Relaxed structures: RuCoIr2Si8

In RuCoIr2Si8 at 2.5 GPa, every Co atom was replaced by V, Pd or Pt. Each began in the structure of RuCoIr2Si8, and the atoms and the lattice relaxed at 2.5 GPa within its symmetry.

RuCoIr2Si8 (P2/m), at 2.5 GPa, relaxed in optB88-vdW (CP2K):
{"group": "P2/m", "cell": {"a": 6.921, "b": 3.89, "c": 7.01, "beta": 110.18}, "sites": [["Co", "1g", 0.5, 0, 0.5], ["Ir", "1a", 0, 0, 0], ["Ir", "1f", 0, 0.5, 0.5], ["Ru", "1e", 0.5, 0.5, 0], ["Si", "2m", 0.1442, 0, 0.3773], ["Si", "2m", 0.3835, 0, 0.1482], ["Si", "2n", 0.128, 0.5, 0.8702], ["Si", "2n", 0.3869, 0.5, 0.6199]]}

RuVIr2Si8 (P2/m), at 2.5 GPa, relaxed in PBE (VASP):
{"group": "P2/m", "cell": {"a": 6.799, "b": 3.847, "c": 7.593, "beta": 116.41}, "sites": [["Ir", "1a", 0, 0, 0], ["Ir", "1f", 0, 0.5, 0.5], ["Ru", "1h", 0.5, 0.5, 0.5], ["Si", "2m", 0.1181, 0, 0.7297], ["Si", "2m", 0.39, 0, 0.2754], ["Si", "2n", 0.1208, 0.5, 0.2343], ["Si", "2n", 0.3831, 0.5, 0.7622], ["V", "1d", 0.5, 0, 0]]}

RuVIr2Si8 (P2/m), at 2.5 GPa, relaxed in optB88-vdW (CP2K):
{"group": "P2/m", "cell": {"a": 7.059, "b": 3.802, "c": 7.606, "beta": 117.35}, "sites": [["Ir", "1a", 0, 0, 0], ["Ir", "1f", 0, 0.5, 0.5], ["Ru", "1h", 0.5, 0.5, 0.5], ["Si", "2m", 0.1212, 0, 0.7355], ["Si", "2m", 0.3859, 0, 0.2683], ["Si", "2n", 0.1243, 0.5, 0.2423], ["Si", "2n", 0.3791, 0.5, 0.7562], ["V", "1d", 0.5, 0, 0]]}

RuPdIr2Si8 (P2/m), at 2.5 GPa, relaxed in PBE (VASP):
{"group": "P2/m", "cell": {"a": 6.914, "b": 4.073, "c": 6.969, "beta": 109.44}, "sites": [["Ir", "1a", 0, 0, 0], ["Ir", "1f", 0, 0.5, 0.5], ["Pd", "1g", 0.5, 0, 0.5], ["Ru", "1e", 0.5, 0.5, 0], ["Si", "2m", 0.1181, 0, 0.3737], ["Si", "2m", 0.3791, 0, 0.1173], ["Si", "2n", 0.1246, 0.5, 0.8773], ["Si", "2n", 0.3777, 0.5, 0.6304]]}

RuPdIr2Si8 (P2/m), at 2.5 GPa, relaxed in optB88-vdW (CP2K):
{"group": "P2/m", "cell": {"a": 6.96, "b": 4.085, "c": 6.996, "beta": 109.6}, "sites": [["Ir", "1a", 0, 0, 0], ["Ir", "1f", 0, 0.5, 0.5], ["Pd", "1g", 0.5, 0, 0.5], ["Ru", "1e", 0.5, 0.5, 0], ["Si", "2m", 0.1178, 0, 0.3737], ["Si", "2m", 0.3772, 0, 0.1163], ["Si", "2n", 0.1242, 0.5, 0.8774], ["Si", "2n", 0.3761, 0.5, 0.6296]]}

RuPtIr2Si8 (P2/m), at 2.5 GPa, relaxed in PBE (VASP):
{"group": "P2/m", "cell": {"a": 6.934, "b": 4.066, "c": 6.991, "beta": 109.88}, "sites": [["Ir", "1a", 0, 0, 0], ["Ir", "1f", 0, 0.5, 0.5], ["Pt", "1g", 0.5, 0, 0.5], ["Ru", "1e", 0.5, 0.5, 0], ["Si", "2m", 0.1172, 0, 0.3736], ["Si", "2m", 0.379, 0, 0.1164], ["Si", "2n", 0.1245, 0.5, 0.8777], ["Si", "2n", 0.3771, 0.5, 0.6311]]}

RuPtIr2Si8 (P2/m), at 2.5 GPa, relaxed in optB88-vdW (CP2K):
{"group": "P2/m", "cell": {"a": 6.971, "b": 4.078, "c": 7.02, "beta": 109.93}, "sites": [["Ir", "1a", 0, 0, 0], ["Ir", "1f", 0, 0.5, 0.5], ["Pt", "1g", 0.5, 0, 0.5], ["Ru", "1e", 0.5, 0.5, 0], ["Si", "2m", 0.1171, 0, 0.3733], ["Si", "2m", 0.3774, 0, 0.1162], ["Si", "2n", 0.1239, 0.5, 0.8773], ["Si", "2n", 0.3757, 0.5, 0.6306]]}
